Computed properties of Zn4SiGeO8 (C2/m)

This crystal was modelled from Zn4SnGeO8 (C2/m; itself made from Zn2SnO4 by substitution) by replacing Sn by Si.

Structure relaxed by HSE06 in the program VASP. Relaxed separately: r2SCAN (VASP) and the machine-learned potential SevenNet-l3i5+D3(BJ).

Computing times, on virtual CPUs of a shared Intel Xeon server
Method | k-points | One run
HSE06 (VASP) | 2×2×2 | 4.6 min on 4 CPUs
r2SCAN (VASP) | 5×5×5 | 4.5 min on 8 CPUs
mBJ (VASP) | 5×5×5 | 4.3 min on 2 CPUs
HSE06+BSE (VASP) | 5×5×5 | 26 min on 16 CPUs
SevenNet-l3i5+D3(BJ) | n/a | 1.3 s on 1 CPU
One run is the wall time to compute the 14-atom cell from scratch, at fixed geometry with those k-points, plus any analysis of its bands, orbitals and charges, which differs between methods. Semilocal runs correct the energies, forces and stresses of HSE06 (VASP) for a coarse k-mesh, and a single run's time leaves them out. The time of a method with +BSE in its name includes its semilocal bands and screening, but not the run whose gap it borrows.

Optical values are for the mean permittivity over polarisations, from direct transitions, broadened by 0.1 eV or more, and lack excitons, local fields and phonons. They have a k-mesh of their own (8×8×8), which can leave them a few per cent off. For HSE06 they come from its own bands, often on a coarser mesh. The onset of absorption is not the band gap. In tests on known crystals, it was typically 23% too low in PBEsol and 8% too low in r2SCAN, but 9% too high with the hybrid HSE06. In tests on transparent crystals, the index at 589 nm was typically 11% too high in PBEsol and 6% too high in r2SCAN, and 3 or 4% off with the hybrid HSE06. The HSE06 k-mesh is coarse, which can put its gap about 0.1 eV off.

The crystal is monoclinic (C2/m). Its primitive cell in fractional coordinates:
a, b, c = 5.886, 5.886, 5.774 Å; α, β, γ = 119.17°, 119.17°, 59.32°
O 0.2836 0.2836 0.7959
O 0.293 0.293 0.2857
O 0.2867 0.7171 0.2621
O 0.7171 0.2867 0.2621
O 0.2829 0.7133 0.7379
O 0.7133 0.2829 0.7379
O 0.707 0.707 0.7143
O 0.7164 0.7164 0.2041
Zn 0.859 0.859 0.6088
Zn 0.141 0.141 0.3912
Zn 0 0.5 0
Zn 0.5 0 0
Ge 0.5 0.5 0
Si 0.5 0.5 0.5

Si has 6 O at 1.75 to 1.87 Å; Ge has 6 O at 1.83 to 1.96 Å.

At 0 K, SevenNet-l3i5+D3(BJ) finds no imaginary vibration at the zone centre.

Property | HSE06 | r2SCAN | SevenNet-l3i5+D3(BJ)
Band gap (eV) | 3.55 | 2.19 | n/a
Formation energy (eV/atom) | −1.844 | −1.950 | −1.764
Volume per atom (Å³) | 10.17 | 10.14 | 10.38
Onset of strong absorption (10 per μm), in eV | 5.60 | 4.45 | n/a
Reflectance at 589 nm (%) | 8.4 | 10.6 | n/a
Refractive index at 589 nm | 1.82 | 1.96 | n/a

In HSE06 the gap is indirect; the valence edge is mainly O p and Zn d; the conduction edge is mainly O s and Zn s. Excitons were added by the Bethe-Salpeter equation (HSE06+BSE, in VASP), on r2SCAN bands moved rigidly to the gap of HSE06. The equation's k-mesh and limited bands can put its refractive index 5% off, or 10% near the absorption edge. HSE06's gap is often 1 to 3 eV too narrow in a wide-gap crystal, and about 1 eV in a thin film, which puts the excitons too low by as much, and an index up to 15% too high. In HSE06+BSE, the mean refractive index at 589 nm is 1.96.